Relaxed structures: PdS

In PdS, one Pd atom in 16 (site 2 of 3) was replaced by Cr, Sb or Au. All runs used one cell of 32 atoms, in which the atoms and the lattice relaxed.

PdS (P42/m), relaxed in CAM-B3LYP:
{"group": "P4_2/m", "cell": {"a": 6.509, "c": 6.673}, "sites": [["Pd", "2c", 0, 0.5, 0], ["Pd", "2e", 0, 0, 0.25], ["Pd", "4j", 0.2562, 0.5354, 0.5], ["S", "8k", 0.1919, 0.309, 0.2279]]}

Cr substituting for Pd (site 2 of 3) in PdS (P42/m), 1 in 16, spin-polarized, relaxed in r2SCAN:
{"group": "I-4", "cell": {"a": 9.184, "c": 13.257}, "sites": [["Cr", "2a", 0, 0, 0], ["Pd", "2b", 0, 0, 0.5], ["Pd", "4e", 0, 0, 0.2492], ["Pd", "8g", 0.1021, 0.3615, 0.6251], ["Pd", "8g", 0.1059, 0.3636, 0.125], ["Pd", "8g", 0.2486, 0.7492, 0.1251], ["S", "8g", 0.0569, 0.7498, 0.2392], ["S", "8g", 0.057, 0.7453, 0.0098], ["S", "8g", 0.0591, 0.7494, 0.7402], ["S", "8g", 0.0593, 0.7508, 0.511]]}

Cr substituting for Pd (site 2 of 3) in PdS (P42/m), 1 in 16, spin-polarized, relaxed in PBEsol:
{"group": "I-4", "cell": {"a": 9.075, "c": 13.142}, "sites": [["Cr", "2a", 0, 0, 0], ["Pd", "2b", 0, 0, 0.5], ["Pd", "4e", 0, 0, 0.249], ["Pd", "8g", 0.1039, 0.3635, 0.6251], ["Pd", "8g", 0.1068, 0.3649, 0.125], ["Pd", "8g", 0.2483, 0.7498, 0.1251], ["S", "8g", 0.0553, 0.747, 0.0101], ["S", "8g", 0.0555, 0.7495, 0.239], ["S", "8g", 0.0578, 0.7492, 0.7395], ["S", "8g", 0.0579, 0.7503, 0.5113]]}

Cr substituting for Pd (site 2 of 3) in PdS (P42/m), 1 in 16, spin-polarized, relaxed in r2SCAN+rVV10:
{"group": "I-4", "cell": {"a": 9.143, "c": 13.212}, "sites": [["Cr", "2a", 0, 0, 0], ["Pd", "2b", 0, 0, 0.5], ["Pd", "4e", 0, 0, 0.2493], ["Pd", "8g", 0.1022, 0.362, 0.6251], ["Pd", "8g", 0.1059, 0.364, 0.125], ["Pd", "8g", 0.2486, 0.7492, 0.1251], ["S", "8g", 0.0565, 0.7497, 0.2394], ["S", "8g", 0.0566, 0.7455, 0.0096], ["S", "8g", 0.0588, 0.7494, 0.7404], ["S", "8g", 0.0589, 0.7507, 0.5108]]}

Cr substituting for Pd (site 2 of 3) in PdS (P42/m), 1 in 16, spin-polarized, relaxed in CAM-B3LYP:
{"group": "I-4", "cell": {"a": 9.249, "c": 13.323}, "sites": [["Cr", "2a", 0, 0, 0], ["Pd", "2b", 0, 0, 0.5], ["Pd", "4e", 0, 0, 0.2489], ["Pd", "8g", 0.1004, 0.3588, 0.6249], ["Pd", "8g", 0.1046, 0.3618, 0.125], ["Pd", "8g", 0.2483, 0.2511, 0.3748], ["S", "8g", 0.058, 0.7499, 0.2385], ["S", "8g", 0.0588, 0.743, 0.0106], ["S", "8g", 0.0602, 0.7499, 0.7403], ["S", "8g", 0.0604, 0.7512, 0.5114]]}

Cr substituting for Pd (site 2 of 3) in PdS (P42/m), 1 in 16, spin-polarized, relaxed in HSE06:
{"group": "I-4", "cell": {"a": 9.166, "c": 13.207}, "sites": [["Cr", "2a", 0, 0, 0], ["Pd", "2b", 0, 0, 0.5], ["Pd", "4e", 0, 0, 0.249], ["Pd", "8g", 0.1014, 0.3597, 0.625], ["Pd", "8g", 0.1058, 0.3627, 0.125], ["Pd", "8g", 0.2485, 0.2513, 0.3748], ["S", "8g", 0.057, 0.7499, 0.2386], ["S", "8g", 0.0577, 0.7433, 0.0103], ["S", "8g", 0.0595, 0.7498, 0.7403], ["S", "8g", 0.0597, 0.7512, 0.5113]]}

Sb substituting for Pd (site 2 of 3) in PdS (P42/m), 1 in 16, relaxed in r2SCAN:
32
Lattice="-6.5262 6.5593 0 -6.5496 -6.5827 0 6.5379 0.0117 6.6533" pbc="T T T"
Pd -6.51 -3.264 0.019
Pd -9.539 -1.738 0.026
Pd -3.09 -1.722 0.024
Pd -10.013 1.708 0.024
Pd -3.563 1.724 0.026
Pd -6.593 3.25 0.019
Sb -0.013 0.005 1.079
S -5.204 -4.411 1.57
S -1.373 -2.162 1.57
S -7.769 -2.037 1.556
S -5.334 2.023 1.556
Pd -6.551 -0.007 1.697
S -4.538 -1.238 1.841
S -8.565 1.224 1.841
S -2.158 1.348 1.83
S -4.395 5.221 1.83
Pd -1.733 -3.554 3.378
Pd -4.843 -3.019 3.378
Pd -3.292 0.021 3.364
Pd 3.265 -0.011 3.364
Pd -1.705 3.065 3.352
Pd -4.848 3.504 3.352
S -2.077 -5.317 4.894
S -4.499 -1.256 4.894
S 1.992 -1.25 4.878
S -2.019 1.259 4.878
Pd -6.551 -0.007 5.043
Pd -0.013 0.005 5.017
S -1.246 -2.036 5.138
S -5.267 2.05 5.133
S 1.22 2.046 5.138
S -1.286 4.519 5.133

Sb substituting for Pd (site 2 of 3) in PdS (P42/m), 1 in 16, relaxed in PBEsol:
32
Lattice="-6.4521 6.4897 0 -6.4724 -6.5099 0 6.4622 0.0101 6.6011" pbc="T T T"
Pd -6.431 -3.231 0.02
Pd -9.447 -1.73 0.024
Pd -3.074 -1.709 0.022
Pd -9.877 1.698 0.022
Pd -3.504 1.72 0.024
Pd -6.52 3.221 0.02
Sb -0.013 0.005 1.061
S -7.684 -2.01 1.539
S -5.267 1.999 1.539
S -5.123 -4.36 1.553
S -1.376 -2.14 1.553
Pd -6.475 -0.005 1.683
S -4.489 -1.231 1.833
S -8.462 1.221 1.833
S -2.133 1.351 1.824
S -4.346 5.149 1.824
Pd -3.251 0.023 3.338
Pd 3.224 -0.014 3.338
Pd -1.69 3.053 3.326
Pd -4.788 3.446 3.326
Pd -1.72 -3.498 3.354
Pd -4.778 -3.003 3.354
S 1.96 -1.247 4.833
S -1.986 1.257 4.833
S -2.049 -5.252 4.851
S -4.45 -1.248 4.851
Pd -6.475 -0.005 4.995
Pd -0.013 0.005 4.983
S -1.237 -2.011 5.103
S -5.198 2.017 5.098
S 1.211 2.021 5.103
S -1.28 4.483 5.098

Sb substituting for Pd (site 2 of 3) in PdS (P42/m), 1 in 16, relaxed in r2SCAN+rVV10:
32
Lattice="-6.4926 6.5294 0 -6.5157 -6.5525 0 6.5042 0.0116 6.6356" pbc="T T T"
Pd -6.477 -3.252 0.02
Pd -9.495 -1.734 0.026
Pd -3.075 -1.714 0.024
Pd -9.96 1.701 0.024
Pd -3.54 1.72 0.026
Pd -6.558 3.238 0.02
Sb -0.013 0.005 1.072
S -5.177 -4.398 1.572
S -1.366 -2.145 1.572
S -7.731 -2.027 1.555
S -5.304 2.014 1.555
Pd -6.518 -0.007 1.692
S -4.515 -1.236 1.833
S -8.52 1.223 1.833
S -2.141 1.343 1.825
S -4.378 5.196 1.825
Pd -1.697 3.054 3.344
Pd -4.822 3.485 3.344
Pd -1.727 -3.532 3.37
Pd -4.815 -3.011 3.37
Pd -3.273 0.019 3.355
Pd 3.246 -0.009 3.355
S -2.064 -5.29 4.882
S -4.478 -1.253 4.882
S 1.98 -1.247 4.869
S -2.007 1.257 4.869
Pd -6.518 -0.007 5.018
Pd -0.013 0.005 5.006
S -1.242 -2.026 5.123
S -5.239 2.036 5.114
S 1.216 2.036 5.123
S -1.281 4.503 5.114

Sb substituting for Pd (site 2 of 3) in PdS (P42/m), 1 in 16, relaxed in HSE06:
32
Lattice="-6.5083 6.5341 0 -6.5277 -6.5534 0 6.518 0.0097 6.6324" pbc="T T T"
Pd -6.498 -3.249 0.022
Pd -9.499 -1.715 0.025
Pd -3.067 -1.699 0.021
Pd -9.996 1.69 0.021
Pd -3.564 1.706 0.025
Pd -6.565 3.239 0.022
Sb -0.013 0.005 1.108
S -7.746 -2.024 1.548
S -5.317 2.014 1.548
S -5.187 -4.389 1.559
S -1.367 -2.155 1.559
Pd -6.531 -0.005 1.698
S -4.522 -1.23 1.838
S -8.541 1.22 1.838
S -2.144 1.346 1.834
S -4.391 5.198 1.834
Pd -3.28 0.022 3.349
Pd 3.254 -0.012 3.349
Pd -1.689 3.052 3.346
Pd -4.846 3.492 3.346
Pd -1.72 -3.554 3.363
Pd -4.834 -2.99 3.363
S -2.067 -5.3 4.873
S -4.487 -1.244 4.873
S 1.99 -1.245 4.855
S -2.017 1.255 4.855
Pd -6.531 -0.005 5.014
Pd -0.013 0.005 4.982
S -1.242 -2.029 5.12
S -5.266 2.036 5.131
S 1.215 2.039 5.12
S -1.269 4.508 5.131

Au substituting for Pd (site 2 of 3) in PdS (P42/m), 1 in 16, relaxed in r2SCAN:
{"group": "I-4", "cell": {"a": 9.189, "c": 13.293}, "sites": [["Au", "2a", 0, 0, 0], ["Pd", "2b", 0, 0, 0.5], ["Pd", "4e", 0, 0, 0.2505], ["Pd", "8g", 0.103, 0.3613, 0.6255], ["Pd", "8g", 0.1046, 0.3638, 0.1253], ["Pd", "8g", 0.2491, 0.2497, 0.3747], ["S", "8g", 0.0577, 0.7495, 0.2396], ["S", "8g", 0.0581, 0.7496, 0.7403], ["S", "8g", 0.0581, 0.7503, 0.5106], ["S", "8g", 0.0589, 0.7436, 0.0106]]}

Au substituting for Pd (site 2 of 3) in PdS (P42/m), 1 in 16, relaxed in PBEsol:
{"group": "I-4", "cell": {"a": 9.091, "c": 13.174}, "sites": [["Au", "2a", 0, 0, 0], ["Pd", "2b", 0, 0, 0.5], ["Pd", "4e", 0, 0, 0.2504], ["Pd", "8g", 0.104, 0.3634, 0.6256], ["Pd", "8g", 0.1057, 0.3661, 0.1253], ["Pd", "8g", 0.249, 0.2496, 0.3747], ["S", "8g", 0.0564, 0.7494, 0.239], ["S", "8g", 0.0567, 0.7495, 0.7398], ["S", "8g", 0.0567, 0.7501, 0.511], ["S", "8g", 0.0577, 0.7429, 0.0112]]}

Au substituting for Pd (site 2 of 3) in PdS (P42/m), 1 in 16, relaxed in r2SCAN+rVV10:
{"group": "I-4", "cell": {"a": 9.149, "c": 13.247}, "sites": [["Au", "2a", 0, 0, 0], ["Pd", "2b", 0, 0, 0.5], ["Pd", "4e", 0, 0, 0.2505], ["Pd", "8g", 0.103, 0.3618, 0.6255], ["Pd", "8g", 0.1046, 0.3642, 0.1253], ["Pd", "8g", 0.2491, 0.2497, 0.3747], ["S", "8g", 0.0573, 0.7495, 0.2398], ["S", "8g", 0.0577, 0.7496, 0.7405], ["S", "8g", 0.0578, 0.7502, 0.5104], ["S", "8g", 0.0585, 0.7435, 0.0104]]}
